Crystal record: NbW6MoPt4 (Pm)

The starting structure is that of MoPt2Si3 (Pmc2_1), with Si replaced by W and half of the Mo replaced by Nb in one ordered arrangement.

The geometry is from PBEsol (VASP, 450 eV cutoff) under symmetry constraints. Single-point runs followed with LAK (VASP). Values from the machine-learned potential SevenNet-l3i5 follow a separate relaxation.

Computing times, on virtual CPUs of a shared server
Method | k-points | One run
PBEsol (VASP) | 6×7×4 | 3.5 min on 4 CPUs
LAK (VASP) | 6×7×4 | 9.6 min on 2 CPUs
SevenNet-l3i5 | n/a | under 1 s on 1 CPU
One run is the wall time to compute the 12-atom cell from scratch, at fixed geometry with those k-points, plus any analysis of its bands, orbitals and charges, which differs between methods.

The density of states is a broadened average over interpolated bands, and can be 20% or more from the value at the Fermi level itself. The k-mesh alone can make changes of about 3% in the density of states, so its trend here is hardly resolved.

data_NbW6MoPt4
_symmetry_space_group_name_H-M 'Pm'
_symmetry_Int_Tables_number 6
_cell_length_a 4.74
_cell_length_b 4.476
_cell_length_c 8.805
_cell_angle_alpha 90
_cell_angle_beta 90.23
_cell_angle_gamma 90
loop_
_atom_site_label
_atom_site_fract_x
_atom_site_fract_y
_atom_site_fract_z
Nb1 0.984 0 0.4149
Mo1 0.4825 0 0.5861
W1 0.929 0.5 0.5877
W2 0.9168 0.5 0.2418
W3 0.5461 0 0.9221
W4 0.4373 0.5 0.4154
W5 0.4102 0.5 0.7568
W6 0.0461 0 0.0758
Pt1 0.0274 0 0.7575
Pt2 0.8948 0.5 0.917
Pt3 0.5272 0 0.2428
Pt4 0.3961 0.5 0.0819

At 0 K, SevenNet-l3i5 finds no imaginary vibration in a supercell of 48 atoms.

Formation energy (eV/atom): PBEsol gives −0.053, SevenNet-l3i5 gives −0.144
Volume per atom (Å³): PBEsol gives 15.57, SevenNet-l3i5 gives 16.08
Bulk modulus (GPa): SevenNet-l3i5 gives 284
Density of states within 0.4 eV of E_F (states/eV per atom): PBEsol gives 0.71, LAK gives 0.60

It has no band gap in PBEsol, and the states at the Fermi level are mainly W d and Pt d.